Relaxed structures: Sr2NiWO6

In Sr2NiWO6, one W atom in 4 was replaced by V, Nb or Mo. All runs used one cell of 40 atoms, in which the atoms and the lattice relaxed.

Sr2NiWO6 (I4/m), spin-polarized, relaxed in PBEsol (VASP):
{"group": "I4/m", "cell": {"a": 5.517, "c": 7.913}, "sites": [["Ni", "2a", 0, 0, 0], ["O", "4e", 0, 0, 0.2566], ["O", "8h", 0.2061, 0.281, 0.5], ["Sr", "4d", 0, 0.5, 0.25], ["W", "2b", 0, 0, 0.5]]}

V substituting for W in Sr2NiWO6 (I4/m), 1 in 4, spin-polarized, relaxed in PBEsol (VASP):
{"group": "I4/m", "cell": {"a": 7.772, "c": 15.579}, "sites": [["Ni", "4c", 0, 0.5, 0], ["Ni", "4e", 0, 0, 0.2505], ["O", "4e", 0, 0, 0.1231], ["O", "4e", 0, 0, 0.3787], ["O", "8g", 0, 0.5, 0.1266], ["O", "8h", 0.0167, 0.2427, 0.5], ["O", "8h", 0.0207, 0.2457, 0], ["O", "16i", 0.039, 0.7438, 0.2502], ["Sr", "16i", 0.2433, 0.2443, 0.3788], ["V", "2b", 0, 0, 0.5], ["W", "2a", 0, 0, 0], ["W", "4d", 0, 0.5, 0.25]]}

Nb substituting for W in Sr2NiWO6 (I4/m), 1 in 4, spin-polarized, relaxed in PBEsol (VASP):
{"group": "I4/m", "cell": {"a": 7.794, "c": 15.771}, "sites": [["Nb", "2b", 0, 0, 0.5], ["Ni", "4c", 0, 0.5, 0], ["Ni", "4e", 0, 0, 0.2494], ["O", "4e", 0, 0, 0.122], ["O", "4e", 0, 0, 0.375], ["O", "8g", 0, 0.5, 0.1278], ["O", "8h", 0.0288, 0.2518, 0.5], ["O", "8h", 0.0325, 0.2443, 0], ["O", "16i", 0.0379, 0.7435, 0.2493], ["Sr", "16i", 0.2478, 0.7522, 0.376], ["W", "2a", 0, 0, 0], ["W", "4d", 0, 0.5, 0.25]]}

Mo substituting for W in Sr2NiWO6 (I4/m), 1 in 4, spin-polarized, relaxed in PBEsol (VASP):
{"group": "I4/m", "cell": {"a": 7.795, "c": 15.81}, "sites": [["Mo", "2b", 0, 0, 0.5], ["Ni", "4c", 0, 0.5, 0], ["Ni", "4e", 0, 0, 0.2503], ["O", "4e", 0, 0, 0.1218], ["O", "4e", 0, 0, 0.3785], ["O", "8g", 0, 0.5, 0.1282], ["O", "8h", 0.0346, 0.2434, 0.5], ["O", "8h", 0.0362, 0.2439, 0], ["O", "16i", 0.0383, 0.7436, 0.2501], ["Sr", "16i", 0.2491, 0.2493, 0.3755], ["W", "2a", 0, 0, 0], ["W", "4d", 0, 0.5, 0.25]]}
